Relaxed structures: GeTe

Biaxial strain was applied to GeTe in the (0001) plane. Positive strain is tensile. The atoms and the rest of the lattice relaxed, so that the only stress is the imposed one.

GeTe (R3m), relaxed in rSCAN (GPAW):
{"group": "R3m", "cell": {"a": 4.18, "c": 11.048}, "sites": [["Ge", "3a", 0, 0, 0.9923], ["Te", "3a", 0, 0, 0.5287]]}

GeTe (R3m), -0.75% biaxial strain in the (0001) plane, relaxed in r2SCAN (VASP):
{"group": "R3m", "cell": {"a": 4.155, "c": 11.114}, "sites": [["Ge", "3a", 0, 0, 0.9925], ["Te", "3a", 0, 0, 0.5285]]}

GeTe (R3m), -0.75% biaxial strain in the (0001) plane, relaxed in rSCAN (GPAW):
{"group": "R3m", "cell": {"a": 4.149, "c": 11.145}, "sites": [["Ge", "3a", 0, 0, 0.9921], ["Te", "3a", 0, 0, 0.5289]]}

GeTe (R3m), +0.75% biaxial strain in the (0001) plane, relaxed in r2SCAN (VASP):
{"group": "R3m", "cell": {"a": 4.218, "c": 10.928}, "sites": [["Ge", "3a", 0, 0, 0.9928], ["Te", "3a", 0, 0, 0.5282]]}

GeTe (R3m), +0.75% biaxial strain in the (0001) plane, relaxed in rSCAN (GPAW):
{"group": "R3m", "cell": {"a": 4.212, "c": 10.961}, "sites": [["Ge", "3a", 0, 0, 0.9924], ["Te", "3a", 0, 0, 0.5286]]}

GeTe (R3m), +1.5% biaxial strain in the (0001) plane, relaxed in r2SCAN (VASP):
{"group": "R3m", "cell": {"a": 4.25, "c": 10.847}, "sites": [["Ge", "3a", 0, 0, 0.9929], ["Te", "3a", 0, 0, 0.5281]]}

GeTe (R3m), +1.5% biaxial strain in the (0001) plane, relaxed in rSCAN (GPAW):
{"group": "R3m", "cell": {"a": 4.243, "c": 10.877}, "sites": [["Ge", "3a", 0, 0, 0.0076], ["Te", "3a", 0, 0, 0.4714]]}

GeTe (R3m), +1.5% biaxial strain in the (0001) plane, other dimensions held, relaxed in r2SCAN (VASP):
{"group": "R3m", "cell": {"a": 4.25, "c": 11.018}, "sites": [["Ge", "3a", 0, 0, 0.9918], ["Te", "3a", 0, 0, 0.5292]]}

GeTe (R3m), +1.5% biaxial strain in the (0001) plane, other dimensions held, relaxed in rSCAN (GPAW):
{"group": "R3m", "cell": {"a": 4.243, "c": 11.048}, "sites": [["Ge", "3a", 0, 0, 0.0086], ["Te", "3a", 0, 0, 0.4704]]}
